Relaxed structures: Li2PdIn

A uniaxial stress strained Li2PdIn along [111]. Positive strain is tensile. The atoms and the rest of the lattice relaxed, so that the only stress is the imposed one.

Li2PdIn (F-43m), -2% uniaxial strain along [111], relaxed in PBE (VASP):
{"group": "R3m", "cell": {"a": 4.553, "c": 10.877}, "sites": [["In", "3a", 0, 0, 0.9997], ["Li", "3a", 0, 0, 0.5003], ["Li", "3a", 0, 0, 0.7481], ["Pd", "3a", 0, 0, 0.2519]]}

Li2PdIn (F-43m), -1% uniaxial strain along [111], relaxed in PBE (VASP):
{"group": "R3m", "cell": {"a": 4.542, "c": 10.988}, "sites": [["In", "3a", 0, 0, 0.0001], ["Li", "3a", 0, 0, 0.251], ["Li", "3a", 0, 0, 0.4999], ["Pd", "3a", 0, 0, 0.749]]}

Li2PdIn (F-43m), +1% uniaxial strain along [111], relaxed in PBE (VASP):
{"group": "R3m", "cell": {"a": 4.52, "c": 11.21}, "sites": [["In", "3a", 0, 0, 0.0001], ["Li", "3a", 0, 0, 0.5], ["Li", "3a", 0, 0, 0.751], ["Pd", "3a", 0, 0, 0.249]]}

Li2PdIn (F-43m), +2% uniaxial strain along [111], relaxed in PBE (VASP):
{"group": "R3m", "cell": {"a": 4.509, "c": 11.321}, "sites": [["In", "3a", 0, 0, 0.0001], ["Li", "3a", 0, 0, 0.5], ["Li", "3a", 0, 0, 0.7519], ["Pd", "3a", 0, 0, 0.248]]}

Li2PdIn (F-43m), +2% uniaxial strain along [111], other dimensions held, relaxed in PBE (VASP):
{"group": "R3m", "cell": {"a": 4.531, "c": 11.321}, "sites": [["In", "3a", 0, 0, 0.0001], ["Li", "3a", 0, 0, 0.5], ["Li", "3a", 0, 0, 0.7515], ["Pd", "3a", 0, 0, 0.2484]]}
